Relaxed structures: In4PAsSb2

Hydrostatic pressure was applied to In4PAsSb2. The atoms and the lattice relaxed at each pressure.

In4PAsSb2 (Aem2), relaxed in GAM (VASP):
{"group": "Aem2", "cell": {"a": 9.125, "b": 9.088, "c": 12.827}, "sites": [["As", "4c", 0.2652, 0.25, 0.2502], ["In", "4c", 0.0149, 0.25, 0.3646], ["In", "4c", 0.4936, 0.25, 0.3894], ["In", "8d", 0.2712, 0.0104, 0.122], ["P", "4b", 0.5, 0, 0.0006], ["Sb", "4a", 0, 0, 0.0007], ["Sb", "4c", 0.2573, 0.25, 0.7504]]}

In4PAsSb2 (Aem2), at 0.5 GPa, relaxed in r2SCAN (VASP):
{"group": "Aem2", "cell": {"a": 8.874, "b": 8.852, "c": 12.467}, "sites": [["As", "4c", 0.2657, 0.25, 0.2501], ["In", "4c", 0.0163, 0.25, 0.3645], ["In", "4c", 0.4934, 0.25, 0.3885], ["In", "8d", 0.2683, 0.0109, 0.1229], ["P", "4b", 0.5, 0, 0.4999], ["Sb", "4a", 0, 0, 0.0006], ["Sb", "4c", 0.2563, 0.25, 0.7505]]}

In4PAsSb2 (Aem2), at 0.5 GPa, relaxed in PBEsol (VASP):
{"group": "Aem2", "cell": {"a": 8.839, "b": 8.802, "c": 12.417}, "sites": [["As", "4c", 0.2663, 0.25, 0.2502], ["In", "4c", 0.0166, 0.25, 0.3642], ["In", "4c", 0.4938, 0.25, 0.3889], ["In", "8d", 0.2685, 0.0108, 0.1227], ["P", "4b", 0.5, 0, 0.4998], ["Sb", "4a", 0, 0, 0.0009], ["Sb", "4c", 0.2561, 0.25, 0.7506]]}

In4PAsSb2 (Aem2), at 0.5 GPa, relaxed in GAM (VASP):
{"group": "Aem2", "cell": {"a": 9.086, "b": 9.048, "c": 12.771}, "sites": [["As", "4c", 0.2655, 0.25, 0.2502], ["In", "4c", 0.0151, 0.25, 0.3645], ["In", "4c", 0.4936, 0.25, 0.3896], ["In", "8d", 0.2711, 0.0104, 0.122], ["P", "4b", 0.5, 0, 0.0004], ["Sb", "4a", 0, 0, 0.0008], ["Sb", "4c", 0.2573, 0.25, 0.7504]]}

In4PAsSb2 (Aem2), at 1 GPa, relaxed in r2SCAN (VASP):
{"group": "Aem2", "cell": {"a": 8.848, "b": 8.825, "c": 12.429}, "sites": [["As", "4c", 0.2661, 0.25, 0.2501], ["In", "4c", 0.0165, 0.25, 0.3644], ["In", "4c", 0.4935, 0.25, 0.3886], ["In", "8d", 0.2683, 0.0109, 0.1229], ["P", "4b", 0.5, 0, 0.4998], ["Sb", "4a", 0, 0, 0.0007], ["Sb", "4c", 0.2562, 0.25, 0.7505]]}

In4PAsSb2 (Aem2), at 1 GPa, relaxed in PBEsol (VASP):
{"group": "Aem2", "cell": {"a": 8.813, "b": 8.774, "c": 12.378}, "sites": [["As", "4c", 0.2667, 0.25, 0.2502], ["In", "4c", 0.0168, 0.25, 0.364], ["In", "4c", 0.494, 0.25, 0.389], ["In", "8d", 0.2684, 0.0108, 0.1227], ["P", "4b", 0.5, 0, 0.4997], ["Sb", "4a", 0, 0, 0.001], ["Sb", "4c", 0.2559, 0.25, 0.7507]]}

In4PAsSb2 (Aem2), at 1 GPa, relaxed in GAM (VASP):
{"group": "Aem2", "cell": {"a": 9.05, "b": 9.01, "c": 12.718}, "sites": [["As", "4c", 0.2657, 0.25, 0.2503], ["In", "4c", 0.0152, 0.25, 0.3643], ["In", "4c", 0.4937, 0.25, 0.3897], ["In", "8d", 0.271, 0.0106, 0.122], ["P", "4b", 0.5, 0, 0.0003], ["Sb", "4a", 0, 0, 0.0008], ["Sb", "4c", 0.2574, 0.25, 0.7504]]}

In4PAsSb2 (Aem2), at 1.5 GPa, relaxed in r2SCAN (VASP):
{"group": "Aem2", "cell": {"a": 8.824, "b": 8.8, "c": 12.392}, "sites": [["As", "4c", 0.2664, 0.25, 0.2501], ["In", "4c", 0.0168, 0.25, 0.3643], ["In", "4c", 0.4936, 0.25, 0.3888], ["In", "8d", 0.2683, 0.0109, 0.1229], ["P", "4b", 0.5, 0, 0.4998], ["Sb", "4a", 0, 0, 0.0007], ["Sb", "4c", 0.2561, 0.25, 0.7506]]}

In4PAsSb2 (Aem2), at 1.5 GPa, relaxed in PBEsol (VASP):
{"group": "Aem2", "cell": {"a": 8.788, "b": 8.748, "c": 12.342}, "sites": [["As", "4c", 0.2671, 0.25, 0.2502], ["In", "4c", 0.0172, 0.25, 0.3639], ["In", "4c", 0.4942, 0.25, 0.3891], ["In", "8d", 0.2684, 0.0108, 0.1227], ["P", "4b", 0.5, 0, 0.4997], ["Sb", "4a", 0, 0, 0.001], ["Sb", "4c", 0.2558, 0.25, 0.7507]]}

In4PAsSb2 (Aem2), at 1.5 GPa, relaxed in GAM (VASP):
{"group": "Aem2", "cell": {"a": 9.016, "b": 8.974, "c": 12.669}, "sites": [["As", "4c", 0.2661, 0.25, 0.2503], ["In", "4c", 0.0156, 0.25, 0.3642], ["In", "4c", 0.4938, 0.25, 0.3899], ["In", "8d", 0.2709, 0.0106, 0.122], ["P", "4b", 0.5, 0, 0.0002], ["Sb", "4a", 0, 0, 0.0009], ["Sb", "4c", 0.2572, 0.25, 0.7505]]}

In4PAsSb2 (Aem2), at 2 GPa, relaxed in r2SCAN (VASP):
{"group": "Aem2", "cell": {"a": 8.8, "b": 8.776, "c": 12.357}, "sites": [["As", "4c", 0.2667, 0.25, 0.2501], ["In", "4c", 0.0171, 0.25, 0.3642], ["In", "4c", 0.4938, 0.25, 0.3889], ["In", "8d", 0.2683, 0.0109, 0.1229], ["P", "4b", 0.5, 0, 0.4997], ["Sb", "4a", 0, 0, 0.0008], ["Sb", "4c", 0.256, 0.25, 0.7506]]}

In4PAsSb2 (Aem2), at 2 GPa, relaxed in PBEsol (VASP):
{"group": "Aem2", "cell": {"a": 8.763, "b": 8.723, "c": 12.306}, "sites": [["As", "4c", 0.2675, 0.25, 0.2502], ["In", "4c", 0.0175, 0.25, 0.3638], ["In", "4c", 0.4944, 0.25, 0.3892], ["In", "8d", 0.2684, 0.0108, 0.1227], ["P", "4b", 0.5, 0, 0.4996], ["Sb", "4a", 0, 0, 0.001], ["Sb", "4c", 0.2556, 0.25, 0.7508]]}

In4PAsSb2 (Aem2), at 2 GPa, relaxed in GAM (VASP):
{"group": "Aem2", "cell": {"a": 8.983, "b": 8.941, "c": 12.622}, "sites": [["As", "4c", 0.2664, 0.25, 0.2503], ["In", "4c", 0.0158, 0.25, 0.3641], ["In", "4c", 0.494, 0.25, 0.39], ["In", "8d", 0.2709, 0.0106, 0.122], ["P", "4b", 0.5, 0, 0.0001], ["Sb", "4a", 0, 0, 0.001], ["Sb", "4c", 0.2571, 0.25, 0.7505]]}
